Relaxed structures: CdS

In CdS, every Cd atom was replaced by Mg, Zn, Hg or Pb. Each began in the structure of CdS, and the atoms and the lattice relaxed within its symmetry.

CdS (F-43m), relaxed in BLYP (VASP):
{"group": "F-43m", "cell": {"a": 6.044}, "sites": [["Cd", "4a", 0, 0, 0], ["S", "4c", 0.25, 0.25, 0.25]]}

HgS (F-43m), relaxed in optB88-vdW (CP2K):
{"group": "F-43m", "cell": {"a": 6.023}, "sites": [["Hg", "4a", 0, 0, 0], ["S", "4c", 0.25, 0.25, 0.25]]}

PbS (F-43m), unstable to distortion according to a learned potential, relaxed in BLYP (VASP):
{"group": "F-43m", "cell": {"a": 6.767}, "sites": [["Pb", "4a", 0, 0, 0], ["S", "4c", 0.25, 0.25, 0.25]]}

PbS (F-43m), unstable to distortion according to a learned potential, relaxed in optB88-vdW (CP2K):
{"group": "F-43m", "cell": {"a": 6.697}, "sites": [["Pb", "4a", 0, 0, 0], ["S", "4c", 0.25, 0.25, 0.25]]}

HgS (F-43m), held on the lattice of CdS, relaxed in PBEsol (GPAW):
{"group": "F-43m", "cell": {"a": 5.817}, "sites": [["Hg", "4a", 0, 0, 0], ["S", "4c", 0.25, 0.25, 0.25]]}

HgS (F-43m), held on the lattice of CdS, relaxed in optB88-vdW (CP2K):
{"group": "F-43m", "cell": {"a": 5.94}, "sites": [["Hg", "4a", 0, 0, 0], ["S", "4c", 0.25, 0.25, 0.25]]}
